Relaxed structures: Sr2ZrTiO6

In Sr2ZrTiO6, every Zr atom was replaced by Sn, Hf or Pb. Each began in the structure of Sr2ZrTiO6, and the atoms and the lattice relaxed within its symmetry.

Sr2ZrTiO6 (P4/mmm), unstable to distortion according to a learned potential, relaxed in r2SCAN (VASP):
{"group": "P4/mmm", "cell": {"a": 4.052, "c": 8.036}, "sites": [["O", "2e", 0, 0.5, 0.5], ["O", "2f", 0, 0.5, 0], ["O", "2h", 0.5, 0.5, 0.2617], ["Sr", "2g", 0, 0, 0.2637], ["Ti", "1d", 0.5, 0.5, 0.5], ["Zr", "1c", 0.5, 0.5, 0]]}

Sr2HfTiO6 (P4/mmm), unstable to distortion according to a learned potential, relaxed in r2SCAN (VASP):
{"group": "P4/mmm", "cell": {"a": 4.027, "c": 7.991}, "sites": [["Hf", "1c", 0.5, 0.5, 0], ["O", "2e", 0, 0.5, 0.5], ["O", "2f", 0, 0.5, 0], ["O", "2h", 0.5, 0.5, 0.2595], ["Sr", "2g", 0, 0, 0.2613], ["Ti", "1d", 0.5, 0.5, 0.5]]}

Sr2PbTiO6 (P4/mmm), unstable to distortion according to a learned potential, relaxed in r2SCAN (VASP):
{"group": "P4/mmm", "cell": {"a": 4.089, "c": 8.135}, "sites": [["O", "2e", 0, 0.5, 0.5], ["O", "2f", 0, 0.5, 0], ["O", "2h", 0.5, 0.5, 0.2667], ["Pb", "1c", 0.5, 0.5, 0], ["Sr", "2g", 0, 0, 0.2673], ["Ti", "1d", 0.5, 0.5, 0.5]]}
